Crystal record: HfVAlC (P3m1)

HfVAlC was modelled from TiVAlC (P-3m1) by replacing Ti by Hf, then rearranging the Hf and V atoms into a pattern of space group P3m1.

PBE: plane-wave DFT (GPAW), gave the structure
MACE-MPA-0: machine-learned potential, relaxed for itself

Computing times, on virtual CPUs of a shared server
Method | k-points | One run
PBE (GPAW) | 11×11×1 | 2 min on 8 CPUs
MACE-MPA-0 | n/a | under 1 s on 1 CPU
One run is the wall time to compute the 16-atom cell from scratch, at fixed geometry with those k-points, plus any analysis of its bands, orbitals and charges, which differs between methods.

The density of states is a broadened average over interpolated bands, and can be 20% or more from the value at the Fermi level itself. The formation energy's elemental references include diamond-cubic C.

The crystal is trigonal, P3m1 (No. 156), with a = 3.090 Å, c = 27.755 Å. Its sites are C 1a (0, 0, 0.2581), 1a (0, 0, 0.7583), 1a (0, 0, 0.9867), 1a (0, 0, 0.5084); Al 1c (2/3, 1/3, 0.3722), 1c (2/3, 1/3, 0.8724), 1b (1/3, 2/3, 0.1222), 1b (1/3, 2/3, 0.6224); Hf 1c (2/3, 1/3, 0.2088), 1c (2/3, 1/3, 0.7091), 1b (1/3, 2/3, 0.4591), 1c (2/3, 1/3, 0.0357); V 1b (1/3, 2/3, 0.2958), 1b (1/3, 2/3, 0.7962), 1b (1/3, 2/3, 0.9487), 1c (2/3, 1/3, 0.5460).

Formation energy (eV/atom): PBE gives −0.549, MACE-MPA-0 gives −0.543
Volume per atom (Å³): PBE gives 14.35, MACE-MPA-0 gives 14.39
Bulk modulus (GPa): MACE-MPA-0 gives 148
Density of states within 0.4 eV of E_F (states/eV per atom): PBE gives 0.51

It has no band gap in PBE, and the states at the Fermi level are mainly V d and Hf d.

At 0 K, MACE-MPA-0 finds no imaginary vibration in a supercell of 64 atoms.